Relaxed structures: Ni4Zn3Al

Hydrostatic pressure was applied to Ni4Zn3Al. The atoms and the lattice relaxed at each pressure.

Ni4Zn3Al (I4/mmm), relaxed in vdW-DF3-opt2 (Quantum ESPRESSO):
{"group": "I4/mmm", "cell": {"a": 3.773, "c": 13.139}, "sites": [["Al", "2b", 0, 0, 0.5], ["Ni", "8g", 0, 0.5, 0.1236], ["Zn", "2a", 0, 0, 0], ["Zn", "4e", 0, 0, 0.2493]]}

Ni4Zn3Al (I4/mmm), relaxed in r2SCAN+rVV10 (our DFT code):
{"group": "I4/mmm", "cell": {"a": 3.772, "c": 12.921}, "sites": [["Al", "2b", 0, 0, 0.5], ["Ni", "8g", 0, 0.5, 0.1238], ["Zn", "2a", 0, 0, 0], ["Zn", "4e", 0, 0, 0.2494]]}

Ni4Zn3Al (I4/mmm), relaxed in HSE03 (our DFT code):
{"group": "I4/mmm", "cell": {"a": 3.839, "c": 12.84}, "sites": [["Al", "2b", 0, 0, 0.5], ["Ni", "8g", 0, 0.5, 0.1222], ["Zn", "2a", 0, 0, 0], ["Zn", "4e", 0, 0, 0.2493]]}

Ni4Zn3Al (I4/mmm), at 2.5 GPa, relaxed in r2SCAN (our DFT code):
{"group": "I4/mmm", "cell": {"a": 3.772, "c": 12.874}, "sites": [["Al", "2b", 0, 0, 0.5], ["Ni", "8g", 0, 0.5, 0.1237], ["Zn", "2a", 0, 0, 0], ["Zn", "4e", 0, 0, 0.2494]]}

Ni4Zn3Al (I4/mmm), at 2.5 GPa, relaxed in PBEsol (our DFT code):
{"group": "I4/mmm", "cell": {"a": 3.743, "c": 12.988}, "sites": [["Al", "2b", 0, 0, 0.5], ["Ni", "8g", 0, 0.5, 0.1239], ["Zn", "2a", 0, 0, 0], ["Zn", "4e", 0, 0, 0.2494]]}

Ni4Zn3Al (I4/mmm), at 2.5 GPa, relaxed in r2SCAN+rVV10 (our DFT code):
{"group": "I4/mmm", "cell": {"a": 3.755, "c": 12.859}, "sites": [["Al", "2b", 0, 0, 0.5], ["Ni", "8g", 0, 0.5, 0.1239], ["Zn", "2a", 0, 0, 0], ["Zn", "4e", 0, 0, 0.2494]]}

Ni4Zn3Al (I4/mmm), at 2.5 GPa, relaxed in HSE06 (our DFT code):
{"group": "I4/mmm", "cell": {"a": 3.818, "c": 12.75}, "sites": [["Al", "2b", 0, 0, 0.5], ["Ni", "8g", 0, 0.5, 0.1223], ["Zn", "2a", 0, 0, 0], ["Zn", "4e", 0, 0, 0.2493]]}

Ni4Zn3Al (I4/mmm), at 2.5 GPa, relaxed in HSE03 (our DFT code):
{"group": "I4/mmm", "cell": {"a": 3.819, "c": 12.775}, "sites": [["Al", "2b", 0, 0, 0.5], ["Ni", "8g", 0, 0.5, 0.1223], ["Zn", "2a", 0, 0, 0], ["Zn", "4e", 0, 0, 0.2493]]}

Ni4Zn3Al (I4/mmm), at 5 GPa, relaxed in r2SCAN (our DFT code):
{"group": "I4/mmm", "cell": {"a": 3.756, "c": 12.812}, "sites": [["Al", "2b", 0, 0, 0.5], ["Ni", "8g", 0, 0.5, 0.1238], ["Zn", "2a", 0, 0, 0], ["Zn", "4e", 0, 0, 0.2494]]}

Ni4Zn3Al (I4/mmm), at 5 GPa, relaxed in PBEsol (our DFT code):
{"group": "I4/mmm", "cell": {"a": 3.726, "c": 12.93}, "sites": [["Al", "2b", 0, 0, 0.5], ["Ni", "8g", 0, 0.5, 0.1239], ["Zn", "2a", 0, 0, 0], ["Zn", "4e", 0, 0, 0.2494]]}

Ni4Zn3Al (I4/mmm), at 5 GPa, relaxed in r2SCAN+rVV10 (our DFT code):
{"group": "I4/mmm", "cell": {"a": 3.74, "c": 12.801}, "sites": [["Al", "2b", 0, 0, 0.5], ["Ni", "8g", 0, 0.5, 0.1239], ["Zn", "2a", 0, 0, 0], ["Zn", "4e", 0, 0, 0.2494]]}

Ni4Zn3Al (I4/mmm), at 5 GPa, relaxed in HSE06 (our DFT code):
{"group": "I4/mmm", "cell": {"a": 3.8, "c": 12.686}, "sites": [["Al", "2b", 0, 0, 0.5], ["Ni", "8g", 0, 0.5, 0.1224], ["Zn", "2a", 0, 0, 0], ["Zn", "4e", 0, 0, 0.2493]]}

Ni4Zn3Al (I4/mmm), at 5 GPa, relaxed in HSE03 (our DFT code):
{"group": "I4/mmm", "cell": {"a": 3.801, "c": 12.709}, "sites": [["Al", "2b", 0, 0, 0.5], ["Ni", "8g", 0, 0.5, 0.1224], ["Zn", "2a", 0, 0, 0], ["Zn", "4e", 0, 0, 0.2493]]}

Ni4Zn3Al (I4/mmm), at 7.5 GPa, relaxed in r2SCAN (our DFT code):
{"group": "I4/mmm", "cell": {"a": 3.741, "c": 12.754}, "sites": [["Al", "2b", 0, 0, 0.5], ["Ni", "8g", 0, 0.5, 0.1238], ["Zn", "2a", 0, 0, 0], ["Zn", "4e", 0, 0, 0.2494]]}

Ni4Zn3Al (I4/mmm), at 7.5 GPa, relaxed in PBEsol (our DFT code):
{"group": "I4/mmm", "cell": {"a": 3.711, "c": 12.875}, "sites": [["Al", "2b", 0, 0, 0.5], ["Ni", "8g", 0, 0.5, 0.124], ["Zn", "2a", 0, 0, 0], ["Zn", "4e", 0, 0, 0.2494]]}

Ni4Zn3Al (I4/mmm), at 7.5 GPa, relaxed in vdW-DF3-opt2 (Quantum ESPRESSO):
{"group": "I4/mmm", "cell": {"a": 3.722, "c": 12.956}, "sites": [["Al", "2b", 0, 0, 0.5], ["Ni", "8g", 0, 0.5, 0.1238], ["Zn", "2a", 0, 0, 0], ["Zn", "4e", 0, 0, 0.2493]]}

Ni4Zn3Al (I4/mmm), at 7.5 GPa, relaxed in r2SCAN+rVV10 (our DFT code):
{"group": "I4/mmm", "cell": {"a": 3.725, "c": 12.746}, "sites": [["Al", "2b", 0, 0, 0.5], ["Ni", "8g", 0, 0.5, 0.124], ["Zn", "2a", 0, 0, 0], ["Zn", "4e", 0, 0, 0.2494]]}

Ni4Zn3Al (I4/mmm), at 7.5 GPa, relaxed in HSE06 (our DFT code):
{"group": "I4/mmm", "cell": {"a": 3.784, "c": 12.626}, "sites": [["Al", "2b", 0, 0, 0.5], ["Ni", "8g", 0, 0.5, 0.1225], ["Zn", "2a", 0, 0, 0], ["Zn", "4e", 0, 0, 0.2493]]}

Ni4Zn3Al (I4/mmm), at 7.5 GPa, relaxed in HSE03 (our DFT code):
{"group": "I4/mmm", "cell": {"a": 3.785, "c": 12.642}, "sites": [["Al", "2b", 0, 0, 0.5], ["Ni", "8g", 0, 0.5, 0.1225], ["Zn", "2a", 0, 0, 0], ["Zn", "4e", 0, 0, 0.2493]]}
